Crystal record: MnBeGeSiAs4 (I-4)

This crystal was derived from Be2GeSiAs4 (I-4) by replacing 50% of the Be by Mn in an ordered pattern.

We optimised the atoms and lattice with plane-wave r2SCAN in our DFT code, keeping the symmetry. We then ran the hybrid HSE06 (our DFT code) on the result. For comparison we relaxed it with PBEsol (our DFT code).

Computing times, on virtual CPUs of a shared AMD EPYC server
Method | k-points | One run
r2SCAN (our DFT code) | 10×10×10 | 2 min on 4 CPUs
r2SCAN (GPAW) | 10×10×10 | not given
PBEsol (our DFT code) | 10×10×10 | 2.8 min on 2 CPUs
LAK (VASP) | 10×10×10 | not given
HSE06 (our DFT code) | 5×5×5 | 74 s on 6 CPUs
HISS (our DFT code) | 10×10×10 | 2.9 min on 16 CPUs
PBEsol+DMFT (w2dynamics) | 6×6×6 | not given
One run is the wall time to compute the 8-atom cell from scratch, at fixed geometry with those k-points, plus any analysis of its bands, orbitals and charges, which differs between methods. DMFT's k-points and times are for primitive cells, which can have fewer atoms, and one run covers its bands and all the iterations of its loop.

The formation energy's elemental references include antiferromagnetic fcc Mn. Bulk MnBeGeSiAs4 was computed with parallel spins. At its relaxed geometry under PBEsol, the lower of two antiparallel starts ends within 15 meV per magnetic atom, so the true order is left open.

{"space_group": "I-4 (No. 82)", "abc_angstrom": [5.548, 5.548, 11.045], "angles": [90, 90, 90], "sites": [["Mn", "2a", 0, 0, 0], ["Be", "2d", 0.5, 0, 0.25], ["Si", "2c", 0, 0.5, 0.25], ["Ge", "2b", 0, 0, 0.5], ["As", "8g", 0.2519, 0.2391, 0.3655]]}

Band gap (eV): r2SCAN gives 0.03, HSE06 gives 0.62, PBEsol gives 0.00
Formation energy (eV/atom): r2SCAN gives −0.211, PBEsol gives −0.005
Spin moment per atom (μB): r2SCAN gives 0.62, HSE06 gives 0.62, PBEsol gives 0.60
Volume per atom (Å³): r2SCAN gives 21.25, PBEsol gives 20.75

The r2SCAN gap is so narrow that the bands may be crossed or inverted. The hybrid HISS in our DFT code disagrees on the band gap, giving 0.95 eV. Dynamical mean-field theory (PBEsol+DMFT in w2dynamics; U = 6 eV and J = 0.76 eV on Mn d; a static U of 2 eV on As p) describes the paramagnet at 600 K. Such results depend on U and J, and a gap is typically 0.6 eV off. The paramagnet is an insulator, whose states are 20% Mn d just below the gap and 68% just above. It has a gap of about 0.4 eV and unscreened d moments of up to 4.2 μB.

At 0 K, the machine-learned potential SevenNet-l3i5 finds no imaginary vibration in a supercell of 64 atoms. Its r2SCAN energy of mixing from Be2GeSiAs4 and Mn2GeSiAs4 in the I-4 structure is +28 meV/atom.